Relaxed structures: CuAuSn

In CuAuSn, every Au atom was replaced by Ni or Pd. Each began in the structure of CuAuSn, and the atoms and the lattice relaxed within its symmetry.

CuAuSn (I4/mmm), relaxed in PBE (VASP):
{"group": "I4/mmm", "cell": {"a": 4.166, "c": 12.986}, "sites": [["Au", "4e", 0, 0, 0.1302], ["Cu", "4c", 0, 0.5, 0], ["Sn", "4e", 0, 0, 0.3445]]}

CuNiSn (I4/mmm), relaxed in PBEsol (SIESTA):
{"group": "I4/mmm", "cell": {"a": 3.665, "c": 12.861}, "sites": [["Cu", "4c", 0, 0.5, 0], ["Ni", "4e", 0, 0, 0.1276], ["Sn", "4e", 0, 0, 0.3304]]}

CuNiSn (I4/mmm), held on the lattice of CuAuSn, relaxed in PBE (VASP):
{"group": "I4/mmm", "cell": {"a": 4.166, "c": 12.987}, "sites": [["Cu", "4c", 0, 0.5, 0], ["Ni", "4e", 0, 0, 0.1197], ["Sn", "4e", 0, 0, 0.3364]]}

CuNiSn (I4/mmm), held on the lattice of CuAuSn, relaxed in PBEsol (SIESTA):
{"group": "I4/mmm", "cell": {"a": 4.066, "c": 12.885}, "sites": [["Cu", "4c", 0, 0.5, 0], ["Ni", "4e", 0, 0, 0.1177], ["Sn", "4e", 0, 0, 0.3354]]}
